Crystal record: InAu2PbSn2 (R3m)

This crystal was built from MgAu2PbSn2 (R3m; itself made from MgAuSn by substitution) by replacing Mg by In.

Method
PBEsol: plane-wave DFT, gave the structure
MACE-MPA-0: machine-learned potential, relaxed for itself
r2SCAN: meta-GGA DFT, relaxed for itself

Computing times, on virtual CPUs of a shared Intel Xeon (Granite Rapids) server
Method | k-points | One run
PBEsol | 9×9×9 | 3.5 min on 1 CPU
r2SCAN | 9×9×9 | 2 min on 1 CPU
MACE-MPA-0 | n/a | under 1 s on 1 CPU
One run is the wall time to compute the 6-atom cell from scratch, at fixed geometry with those k-points, plus any analysis of its bands, orbitals and charges, which differs between methods.

The density of states is a broadened average over interpolated bands, and can be 20% or more from the value at the Fermi level itself.

Structure
{"space_group": "R3m (No. 160, hexagonal axes)", "abc_angstrom": [4.669, 4.669, 23.935], "angles": [90, 90, 120], "sites": [["In", "3a", 0, 0, 0.5006], ["Sn", "3a", 0, 0, 0.2482], ["Sn", "3a", 0, 0, 0.752], ["Au", "3a", 0, 0, 0.8696], ["Au", "3a", 0, 0, 0.3825], ["Pb", "3a", 0, 0, 0.9971]]}

Properties
Method | Formation energy (eV/atom) | Volume per atom (Å³) | Bulk modulus (GPa) | Density of states at E_F (states/eV per atom)
PBEsol | −0.151 | 25.10 | n/a | 0.36
MACE-MPA-0 | −0.148 | 26.63 | 56 | n/a
r2SCAN | −0.123 | 25.68 | n/a | 0.35

It has no band gap in PBEsol.

Stability
At 0 K, MACE-MPA-0 finds no imaginary vibration in a supercell of 48 atoms.